Computed properties of CuZnGaO3 (P3m1)

This crystal was derived from CuZnAlO3 (P3m1; itself made from Mg2ZnO3 by substitution) by replacing Al by Ga.

Structure relaxed by r2SCAN+D3(BJ) in the program VASP. Also run on that structure: RPA@r2SCAN (VASP). Relaxed separately: rev-vdW-DF2 (VASP).

Computing times, on virtual CPUs of a shared Intel Xeon server
Method | k-points | One run
r2SCAN+D3(BJ) (VASP) | 14×14×4 | 4.9 min on 2 CPUs
rev-vdW-DF2 (VASP) | 14×14×4 | 1.8 min on 1 CPU
v2-sregTM (VASP) | 14×14×4 | 6.8 min on 1 CPU
RPA@r2SCAN (VASP) | n/a | 68 min on 16 CPUs
One run is the wall time to compute the 6-atom cell from scratch, at fixed geometry with those k-points, plus any analysis of its bands, orbitals and charges, which differs between methods. The RPA's time for a cell covers about twenty starts of its program, on the primitive cell and several k-meshes, which count as one run.

A machine-learned potential finds that this structure, once disturbed, distorts and gains at least 225 meV per atom. The RPA's numerical error is about 5 meV per atom in a crystal with a clear gap and 15 in one without, or at times three times that, so it doesn't resolve smaller differences. The density of states is a broadened average over interpolated bands, and can be 20% or more from the value at the Fermi level itself.

Property | r2SCAN+D3(BJ) | rev-vdW-DF2 | RPA@r2SCAN
Formation energy (eV/atom) | −1.336 | −1.259 | −1.373
Volume per atom (Å³) | 10.03 | 10.35 | n/a
Density of states at E_F (states/eV per atom) | 0.76 | 0.85 | n/a

It has no band gap in r2SCAN+D3(BJ), and the states at the Fermi level are mainly Cu d.

data_CuZnGaO3
_symmetry_space_group_name_H-M 'P3m1'
_symmetry_Int_Tables_number 156
_cell_length_a 2.976
_cell_length_b 2.976
_cell_length_c 7.846
_cell_angle_alpha 90
_cell_angle_beta 90
_cell_angle_gamma 120
loop_
_atom_site_label
_atom_site_fract_x
_atom_site_fract_y
_atom_site_fract_z
O1 0.3333 0.6667 0.1867
O2 0.6667 0.3333 0.8609
O3 0 0 0.4548
Ga1 0.6667 0.3333 0.3318
Cu1 0.3333 0.6667 0.6794
Zn1 0 0 0.9864